Relaxed structures: RhCu8

In RhCu8, a fraction x of the Cu atoms was replaced by Ag. Every composition used one cell of 9 atoms with 8 of these sites, and the atoms and the lattice relaxed.

RhCu8 (I4/mmm), relaxed in r2SCAN:
{"group": "I4/mmm", "cell": {"a": 7.624, "c": 3.637}, "sites": [["Cu", "8h", 0.1695, 0.1695, 0.5], ["Cu", "8i", 0, 0.3359, 0], ["Rh", "2a", 0, 0, 0]]}

RhCu8 (I4/mmm), relaxed in PBEsol:
{"group": "I4/mmm", "cell": {"a": 7.597, "c": 3.621}, "sites": [["Cu", "8h", 0.1694, 0.1694, 0.5], ["Cu", "8i", 0, 0.3358, 0], ["Rh", "2a", 0, 0, 0]]}

RhCu8 (I4/mmm), relaxed in HSE06:
{"group": "I4/mmm", "cell": {"a": 7.716, "c": 3.681}, "sites": [["Cu", "8h", 0.1685, 0.1685, 0.5], ["Cu", "8i", 0, 0.3349, 0], ["Rh", "2a", 0, 0, 0]]}

RhCu6Ag2 (Imm2), relaxed in PBEsol:
{"group": "Imm2", "cell": {"a": 3.775, "b": 7.819, "c": 7.813}, "sites": [["Ag", "4d", 0, 0.326, 0.6713], ["Cu", "2a", 0, 0, 0.3422], ["Cu", "2a", 0, 0, 0.6609], ["Cu", "4d", 0, 0.3381, 0.3321], ["Cu", "4d", 0, 0.3394, 0.0024], ["Rh", "2a", 0, 0, 0.9853]]}

RhCu6Ag2 (Imm2), relaxed in HSE06:
{"group": "Imm2", "cell": {"a": 3.858, "b": 7.93, "c": 7.919}, "sites": [["Ag", "4d", 0, 0.3263, 0.6708], ["Cu", "2a", 0, 0, 0.3404], ["Cu", "2a", 0, 0, 0.662], ["Cu", "4d", 0, 0.3379, 0.0024], ["Cu", "4d", 0, 0.3389, 0.3331], ["Rh", "2a", 0, 0, 0.985]]}

RhCu4Ag4 (I4/mmm), relaxed in PBEsol:
{"group": "I4/mmm", "cell": {"a": 7.988, "c": 3.951}, "sites": [["Ag", "8h", 0.1695, 0.1695, 0.5], ["Cu", "8i", 0, 0.3423, 0], ["Rh", "2a", 0, 0, 0]]}

RhCu4Ag4 (I4/mmm), relaxed in HSE06:
{"group": "I4/mmm", "cell": {"a": 8.102, "c": 4.042}, "sites": [["Ag", "8h", 0.1691, 0.1691, 0.5], ["Cu", "8i", 0, 0.3399, 0], ["Rh", "2a", 0, 0, 0]]}

RhCuAg7 (Imm2), relaxed in PBEsol:
{"group": "Imm2", "cell": {"a": 4.021, "b": 8.398, "c": 8.373}, "sites": [["Ag", "2a", 0, 0, 0.3344], ["Ag", "4d", 0, 0.3321, 0.6639], ["Ag", "4d", 0, 0.3348, 0.0029], ["Ag", "4d", 0, 0.3374, 0.3312], ["Cu", "2a", 0, 0, 0.676], ["Rh", "2a", 0, 0, 0.9935]]}

RhCuAg7 (Imm2), relaxed in HSE06:
{"group": "Imm2", "cell": {"a": 4.106, "b": 8.538, "c": 8.512}, "sites": [["Ag", "2a", 0, 0, 0.3333], ["Ag", "4d", 0, 0.333, 0.6631], ["Ag", "4d", 0, 0.3338, 0.0025], ["Ag", "4d", 0, 0.3378, 0.3319], ["Cu", "2a", 0, 0, 0.6787], ["Rh", "2a", 0, 0, 0.9931]]}

RhAg8 (I4/mmm), relaxed in HSE06:
{"group": "I4/mmm", "cell": {"a": 8.64, "c": 4.135}, "sites": [["Ag", "8h", 0.1638, 0.1638, 0.5], ["Ag", "8i", 0, 0.3298, 0], ["Rh", "2a", 0, 0, 0]]}
